Relaxed structures: Ta3TiMn8Al4

In Ta3TiMn8Al4, every Al atom was replaced by Ga, In or W. Each began in the structure of Ta3TiMn8Al4, and the atoms and the lattice relaxed within its symmetry.

Ta3TiMn8Al4 (Pm-3m), spin-polarized, relaxed in r2SCAN (VASP) (doubtful):
{"group": "Pm-3m", "cell": {"a": 6.14}, "sites": [["Al", "1a", 0, 0, 0], ["Al", "3c", 0, 0.5, 0.5], ["Mn", "8g", 0.2502, 0.2502, 0.2502], ["Ta", "3d", 0, 0, 0.5], ["Ti", "1b", 0.5, 0.5, 0.5]]}

Ta3TiMn8Ga4 (Pm-3m), spin-polarized, relaxed in r2SCAN (VASP) (doubtful):
{"group": "Pm-3m", "cell": {"a": 6.143}, "sites": [["Ga", "1a", 0, 0, 0], ["Ga", "3c", 0, 0.5, 0.5], ["Mn", "8g", 0.2496, 0.2496, 0.2496], ["Ta", "3d", 0, 0, 0.5], ["Ti", "1b", 0.5, 0.5, 0.5]]}

Ta3TiMn8In4 (Pm-3m), spin-polarized, relaxed in r2SCAN (VASP) (doubtful):
{"group": "Pm-3m", "cell": {"a": 6.416}, "sites": [["In", "1a", 0, 0, 0], ["In", "3c", 0, 0.5, 0.5], ["Mn", "8g", 0.2483, 0.2483, 0.2483], ["Ta", "3d", 0, 0, 0.5], ["Ti", "1b", 0.5, 0.5, 0.5]]}

Ta3TiMn8W4 (Pm-3m), relaxed in r2SCAN (VASP):
{"group": "Pm-3m", "cell": {"a": 6.004}, "sites": [["Mn", "8g", 0.2517, 0.2517, 0.2517], ["Ta", "3d", 0, 0, 0.5], ["Ti", "1b", 0.5, 0.5, 0.5], ["W", "1a", 0, 0, 0], ["W", "3c", 0, 0.5, 0.5]]}

Ta3TiMn8Ga4 (Pm-3m), held on the lattice of Ta3TiMn8Al4, spin-polarized, relaxed in PBEsol (GPAW):
{"group": "Pm-3m", "cell": {"a": 5.926}, "sites": [["Ga", "1a", 0, 0, 0], ["Ga", "3c", 0, 0.5, 0.5], ["Mn", "8g", 0.2512, 0.2512, 0.2512], ["Ta", "3d", 0, 0, 0.5], ["Ti", "1b", 0.5, 0.5, 0.5]]}

Ta3TiMn8Ga4 (Pm-3m), held on the lattice of Ta3TiMn8Al4, spin-polarized, relaxed in r2SCAN (VASP) (doubtful):
{"group": "Pm-3m", "cell": {"a": 5.959}, "sites": [["Ga", "1a", 0, 0, 0], ["Ga", "3c", 0, 0.5, 0.5], ["Mn", "8g", 0.251, 0.251, 0.251], ["Ta", "3d", 0, 0, 0.5], ["Ti", "1b", 0.5, 0.5, 0.5]]}
